Crystal record: CsRb2TeF (P4/mmm)

The starting structure is a calculated one from the Alexandria database (agm001629583).

How was it computed?
VASP relaxed the cell in PBEsol, with PBE PAW potentials (F, Rb_sv, Te, Cs_sv), a 520 eV cutoff, Gaussian smearing of 0.02 eV. That geometry also served for the hybrid HSE06 (VASP) and TASK (GPAW). A copy was also relaxed with the machine-learned potential SevenNet-l3i5.

Computing times, on virtual CPUs of a shared Intel Xeon server
Method | k-points | One run
PBEsol (VASP) | 4×4×4 | not given
TASK (GPAW) | 4×4×4 | 1.9 min on 2 CPUs
r2SCAN (VASP) | 4×4×4 | not given
N12-SX (VASP) | 3×3×2 | not given
HSE06 (VASP) | 3×3×2 | not given
SevenNet-l3i5 | n/a | under 1 s on 1 CPU
One run is the wall time to compute the 5-atom cell from scratch, at fixed geometry with those k-points, plus any analysis of its bands, orbitals and charges, which differs between methods.

Spin-orbit coupling is left out of the properties listed below, though the crystal holds Te. TASK is a meta-GGA for band gaps, whose exchange depends strongly on the kinetic energy density, with LDA correlation.

Where are the atoms?
The crystal is tetragonal (P4/mmm). Its primitive cell in fractional coordinates:
a, b, c = 5.543, 5.543, 5.662 Å; α, β, γ = 90°, 90°, 90°
F 0 0 0.5
Rb 0 0.5 0.5
Rb 0.5 0 0.5
Te 0.5 0.5 0
Cs 0 0 0

Cs has 2 F at 2.83 and 4 Te at 3.92 Å; Rb has 2 F at 2.77 and 4 Te at 3.96 Å.

What does the calculation predict?
Band gap (eV): PBEsol gives 2.00, HSE06 gives 2.96, TASK gives 4.24
Formation energy (eV/atom): PBEsol gives −1.686, SevenNet-l3i5 gives −1.669
Volume per atom (Å³): PBEsol gives 34.79, SevenNet-l3i5 gives 36.91
Bulk modulus (GPa): PBEsol gives 20, SevenNet-l3i5 gives 15
Harmonic-mean electron mass (m_e): PBEsol gives 0.249, TASK gives 0.433
Harmonic-mean hole mass (m_e): PBEsol gives 0.55, TASK gives 0.85
Long-wavelength refractive index: PBEsol gives 2.00
Shear modulus (GPa): PBEsol gives 12, SevenNet-l3i5 gives 6
Debye temperature from elasticity (K): PBEsol gives 166, SevenNet-l3i5 gives 120

In PBEsol the gap is direct; the valence edge is mainly Te p.

What is known of its stability?
At 0 K, PBEsol finds no imaginary vibration at the zone centre, though SevenNet-l3i5 finds a vibration that is very soft or unstable.